Orthorhombic Zr3MoN2 from first principles

This crystal was modelled from Ti3MoN2 (Imm2; itself made from Ti2N by substitution) by replacing Ti by Zr.

The geometry is from LDA (VASP, 520 eV cutoff) under symmetry constraints. Values from the machine-learned potential MACE-MPA-0 follow a separate relaxation.

Computing times, on virtual CPUs of a shared server
Method | k-points | One run
LDA (VASP) | 13×13×13 | 1.7 min on 8 CPUs
r2SCAN (VASP) | 13×13×13 | 3.1 min on 12 CPUs
MACE-MPA-0 | n/a | under 1 s on 1 CPU
One run is the wall time to compute the 6-atom cell from scratch, at fixed geometry with those k-points, plus any analysis of its bands, orbitals and charges, which differs between methods.

The density of states is a broadened average over interpolated bands, and can be 20% or more from the value at the Fermi level itself.

The crystal is orthorhombic (Imm2). Its primitive cell in extended XYZ format, in Å:
6
Lattice="-2.2656 2.133 4.5653 2.2656 -2.133 4.5653 2.2656 2.133 -4.5653" pbc="T T T"
N 2.266 0 2.234
N 0 0 0.029
Zr 2.266 0 4.405
Zr 0 0 2.17
Zr 2.266 0 0.071
Mo 0 0 7.069

Formation energy (eV/atom): LDA gives −1.291, MACE-MPA-0 gives −1.034
Volume per atom (Å³): LDA gives 14.71, MACE-MPA-0 gives 15.27
Bulk modulus (GPa): MACE-MPA-0 gives 172
Density of states at E_F (states/eV per atom): LDA gives 0.55

It has no band gap in LDA, and the states at the Fermi level are mainly Zr d and Mo d.

At 0 K, MACE-MPA-0 finds no imaginary vibration in a supercell of 48 atoms.